Tetragonal LiK2AsS4 from first principles

This crystal was modelled from LiAg2AsS4 (I-42m) by replacing Ag by K.

How was it computed?
Structure relaxed by r2SCAN in our DFT code. Relaxed separately: the hybrid HSE06 (VASP) and PBEsol (our DFT code).

Computing times, on virtual CPUs of a shared AMD EPYC server
Method | k-points | One run
r2SCAN (our DFT code) | 6×6×6 | 98 s on 1 CPU
r2SCAN (GPAW) | 6×6×6 | not given
PBEsol (our DFT code) | 6×6×6 | 40 s on 1 CPU
SCAN (GPAW) | 6×6×6 | not given
TASK (VASP) | 6×6×6 | not given
HISS (our DFT code) | 3×3×3 | 53 s on 1 CPU
HSE06 (VASP) | 3×3×3 | not given
One run is the wall time to compute the 8-atom cell from scratch, at fixed geometry with those k-points, plus any analysis of its bands, orbitals and charges, which differs between methods. Semilocal runs correct the energies, forces and stresses of HISS (our DFT code) and HSE06 (VASP) for a coarse k-mesh, and a single run's time leaves them out.

The cell's proportions changed by 27% as it relaxed. A machine-learned potential finds that this structure, once disturbed, distorts and gains at least 71 meV per atom. The formation energy's elemental references include the S8 molecule. The HSE06 k-mesh is coarse, which can put its gap about 0.1 eV off.

What does the calculation predict?
Property | Method and value
Band gap (eV) | r2SCAN gives 1.83, HSE06 gives 2.75, PBEsol gives 1.44
Formation energy (eV/atom) | r2SCAN gives −0.863, HSE06 gives −0.789, PBEsol gives −0.714
Volume per atom (Å³) | r2SCAN gives 29.39, HSE06 gives 29.60, PBEsol gives 28.72
Mean static permittivity | PBEsol gives 6.7
Harmonic-mean electron mass (m_e) | r2SCAN gives 0.971, PBEsol gives 0.971

In r2SCAN the gap is direct; the valence edge is mainly S p; the conduction edge is mainly S p and As s. TASK in the program VASP disagrees on the harmonic-mean electron mass, giving 1.240 m_e.

What is known of its stability?
At 0 K, r2SCAN finds no imaginary vibration at the zone centre, though PBEsol finds it unstable against strain.

Where are the atoms?
The crystal is tetragonal (I-42m). Its primitive cell in fractional coordinates:
a, b, c = 8.136, 8.136, 8.136 Å; α, β, γ = 138.38°, 138.38°, 60.33°
Li 0 0 0
S 0.1935 0.6276 0
S 0.3724 0.3724 0.5658
S 0.6276 0.1935 0
S 0.8065 0.8065 0.4342
As 0.5 0.5 0
K 0.25 0.75 0.5
K 0.75 0.25 0.5